Relaxed structures: Pt2S2SeTe

One point defect at a time was put into Pt2S2SeTe: S vacancy (site 2 of 2); Se-on-Te antisite; Pt interstitial. The perfect cell has 24 atoms. Its lattice was held, and the atoms relaxed.

A neutral S vacancy (site 2 of 2) in Pt2S2SeTe (P3m1), 24-atom cell, relaxed in rev-vdW-DF2 (VASP):
{"group": "P3m1", "cell": {"a": 7.546, "c": 9.73}, "sites": [["Pt", "1b", "1/3", "2/3", 0.014], ["Pt", "1b", "1/3", "2/3", 0.5025], ["Pt", "3d", 0.3338, 0.1669, 0.0148], ["Pt", "3d", 0.3382, 0.1691, 0.4979], ["S", "1a", 0, 0, 0.1391], ["S", "3d", 0.5018, 0.0037, 0.138], ["S", "3d", 0.5027, 0.0054, 0.616], ["Se", "1c", "2/3", "1/3", 0.3518], ["Se", "3d", 0.1633, 0.3266, 0.3751], ["Te", "1c", "2/3", "1/3", 0.8634], ["Te", "3d", 0.1647, 0.3294, 0.8623]]}

A neutral Se-on-Te antisite in Pt2S2SeTe (P3m1), 24-atom cell, relaxed in rev-vdW-DF2 (VASP):
{"group": "P3m1", "cell": {"a": 7.546, "c": 9.73}, "sites": [["Pt", "1a", 0, 0, 0.0135], ["Pt", "1a", 0, 0, 0.5001], ["Pt", "3d", 0.0002, 0.5001, 0.4994], ["Pt", "3d", 0.0035, 0.5017, 0.0127], ["S", "1c", "2/3", "1/3", 0.1275], ["S", "1c", "2/3", "1/3", 0.6171], ["S", "3d", 0.1661, 0.3322, 0.138], ["S", "3d", 0.1672, 0.3344, 0.6183], ["Se", "1b", "1/3", "2/3", 0.3671], ["Se", "1b", "1/3", "2/3", 0.882], ["Se", "3d", 0.3325, 0.1663, 0.3672], ["Te", "3d", 0.3326, 0.1663, 0.862]]}

A neutral Pt interstitial in Pt2S2SeTe (P3m1), 24-atom cell, relaxed in rev-vdW-DF2 (VASP):
{"group": "P3m1", "cell": {"a": 7.546, "c": 9.73}, "sites": [["Pt", "1a", 0, 0, 0.0361], ["Pt", "1a", 0, 0, 0.47], ["Pt", "1a", 0, 0, 0.7456], ["Pt", "3d", 0.0083, 0.5042, 0.0311], ["Pt", "3d", 0.5023, 0.0046, 0.4877], ["S", "1c", "2/3", "1/3", 0.1479], ["S", "1c", "2/3", "1/3", 0.6051], ["S", "3d", 0.1672, 0.3345, 0.6015], ["S", "3d", 0.1673, 0.3346, 0.1529], ["Se", "1b", "1/3", "2/3", 0.3603], ["Se", "3d", 0.3383, 0.1691, 0.3519], ["Te", "1b", "1/3", "2/3", 0.8689], ["Te", "3d", 0.3487, 0.1743, 0.8802]]}
